Ir4Ni (R-3m)

The starting structure is a calculated one from the Alexandria database (agm003297324).

Method
r2SCAN: meta-GGA DFT (our DFT code), gave the structure
HSE06: hybrid DFT (our DFT code), at the r2SCAN geometry
PBEsol: plane-wave DFT (our DFT code), relaxed for itself
PET-OMat-S: machine-learned potential, relaxed for itself

Computing times, on virtual CPUs of a shared AMD EPYC server
Method | k-points | One run
r2SCAN (our DFT code) | 16×16×16 | 2.2 min on 2 CPUs
r2SCAN (VASP) | 16×16×16 | not given
PBEsol (our DFT code) | 16×16×16 | 1.9 min on 1 CPU
r2SCAN+rVV10 (our DFT code) | 16×16×16 | 1.7 min on 1 CPU
SCAN+rVV10 (VASP) | 16×16×16 | not given
HSE06 (our DFT code) | 15×15×15 | 85 s on 16 CPUs
PET-OMat-S | n/a | under 1 s on 1 CPU
One run is the wall time to compute the 5-atom cell from scratch, at fixed geometry with those k-points, plus any analysis of its bands, orbitals and charges, which differs between methods.

The properties listed below are for a state with no moment on Ni. HSE06 tends to make a metal's bands too wide and its moments too large, so a GGA is often nearer to measurement. The density of states is a broadened average over interpolated bands, and can be 20% or more from the value at the Fermi level itself.

Structure
The crystal is trigonal (R-3m). Its primitive cell in extended XYZ format, in Å:
5
Lattice="2.6981 0 0 -1.349 -2.3366 0 0 1.5577 -10.7677" pbc="T T T"
Ni 0 0 0
Ir 1.349 -0.779 -4.271
Ir 0 0 -6.497
Ir 1.349 0.779 -8.727
Ir 0 -1.558 -2.041

Properties
Formation energy (eV/atom): r2SCAN gives 0.030, PBEsol gives 0.026, PET-OMat-S gives 0.018
Volume per atom (Å³): r2SCAN gives 13.58, PBEsol gives 13.43, PET-OMat-S gives 13.89
Bulk modulus (GPa): PBEsol gives 353, PET-OMat-S gives 302
Density of states at E_F (states/eV per atom): r2SCAN gives 1.11, HSE06 gives 0.73, PBEsol gives 1.21
Shear modulus (GPa): PBEsol gives 202, PET-OMat-S gives 179
Debye temperature from elasticity (K): PBEsol gives 438, PET-OMat-S gives 414
Highest phonon at Γ (cm⁻¹): PBEsol gives 264, PET-OMat-S gives 252

It has no band gap in r2SCAN, and the states at the Fermi level are mainly Ir d and Ni d. It has none in HSE06 either.

Stability
At 0 K, PBEsol finds no imaginary vibration at the zone centre. In r2SCAN it is unstable against its elements.